Relaxed structures: Nb2CSb

One point defect at a time was put into Nb2CSb: Nb vacancy; Sb vacancy. The perfect cell has 28 atoms. Its lattice was held, and the atoms relaxed.

Nb2CSb (R-3m), relaxed in r2SCAN+SOC:
{"group": "R-3m", "cell": {"a": 3.351, "c": 20.012}, "sites": [["C", "3a", 0, 0, 0], ["Nb", "6c", 0, 0, 0.2801], ["Sb", "3b", 0, 0, 0.5]]}

A neutral Nb vacancy in Nb2CSb (R-3m), 28-atom cell, relaxed in r2SCAN:
{"group": "R3", "cell": {"a": 8.862, "c": 20.029}, "sites": [["C", "3a", 0, 0, 0.2865], ["C", "9b", 0.0423, 0.2404, 0.9522], ["C", "9b", 0.1317, 0.7134, 0.2868], ["Nb", "3a", 0, 0, 0.0039], ["Nb", "9b", 0.0392, 0.2218, 0.6688], ["Nb", "9b", 0.0508, 0.2375, 0.2332], ["Nb", "9b", 0.1412, 0.7099, 0.5661], ["Nb", "9b", 0.1541, 0.7239, 0.0088], ["Sb", "3a", 0, 0, 0.7865], ["Sb", "9b", 0.0485, 0.249, 0.45], ["Sb", "9b", 0.1485, 0.7168, 0.7869]]}

A neutral Nb vacancy in Nb2CSb (R-3m), 28-atom cell, relaxed in PBEsol:
{"group": "R3", "cell": {"a": 8.637, "c": 20.389}, "sites": [["C", "3a", 0, 0, 0.1437], ["C", "9b", 0.0431, 0.2398, 0.8091], ["C", "9b", 0.1341, 0.714, 0.1431], ["Nb", "3a", 0, 0, 0.8626], ["Nb", "9b", 0.0414, 0.2249, 0.5273], ["Nb", "9b", 0.0504, 0.2373, 0.0894], ["Nb", "9b", 0.1402, 0.71, 0.4222], ["Nb", "9b", 0.1528, 0.7227, 0.8666], ["Sb", "3a", 0, 0, 0.6435], ["Sb", "9b", 0.0489, 0.2452, 0.308], ["Sb", "9b", 0.148, 0.7167, 0.6438]]}

A neutral Nb vacancy in Nb2CSb (R-3m), 28-atom cell, relaxed in r2SCAN+SOC:
{"group": "R3", "cell": {"a": 8.865, "c": 20.012}, "sites": [["C", "3a", 0, 0, 0.1436], ["C", "9b", 0.0423, 0.2405, 0.8094], ["C", "9b", 0.1317, 0.7133, 0.144], ["Nb", "3a", 0, 0, 0.8611], ["Nb", "9b", 0.0391, 0.2218, 0.5259], ["Nb", "9b", 0.0509, 0.2375, 0.0903], ["Nb", "9b", 0.1413, 0.7099, 0.4233], ["Nb", "9b", 0.154, 0.7239, 0.8659], ["Sb", "3a", 0, 0, 0.6437], ["Sb", "9b", 0.0485, 0.2492, 0.3072], ["Sb", "9b", 0.1485, 0.7169, 0.6441]]}

A neutral Sb vacancy in Nb2CSb (R-3m), 28-atom cell, relaxed in r2SCAN:
{"group": "R-3", "cell": {"a": 8.862, "c": 20.029}, "sites": [["C", "3a", 0, 0, 0], ["C", "18f", 0.0446, 0.2384, 0.668], ["Nb", "6c", 0, 0, 0.2786], ["Nb", "18f", 0.0446, 0.2351, 0.3863], ["Nb", "18f", 0.049, 0.239, 0.9462], ["Sb", "18f", 0.0514, 0.2448, 0.1663]]}

A neutral Sb vacancy in Nb2CSb (R-3m), 28-atom cell, relaxed in PBEsol:
{"group": "R-3", "cell": {"a": 8.637, "c": 20.389}, "sites": [["C", "3a", 0, 0, 0], ["C", "18f", 0.0451, 0.2388, 0.6678], ["Nb", "6c", 0, 0, 0.2771], ["Nb", "18f", 0.0452, 0.235, 0.3875], ["Nb", "18f", 0.0481, 0.2383, 0.9449], ["Sb", "18f", 0.0527, 0.2457, 0.1665]]}

A neutral Sb vacancy in Nb2CSb (R-3m), 28-atom cell, relaxed in r2SCAN+SOC:
{"group": "R-3", "cell": {"a": 8.865, "c": 20.012}, "sites": [["C", "3a", 0, 0, 0], ["C", "18f", 0.0446, 0.2384, 0.668], ["Nb", "6c", 0, 0, 0.2786], ["Nb", "18f", 0.0445, 0.2351, 0.3863], ["Nb", "18f", 0.049, 0.239, 0.9462], ["Sb", "18f", 0.0514, 0.2449, 0.1663]]}
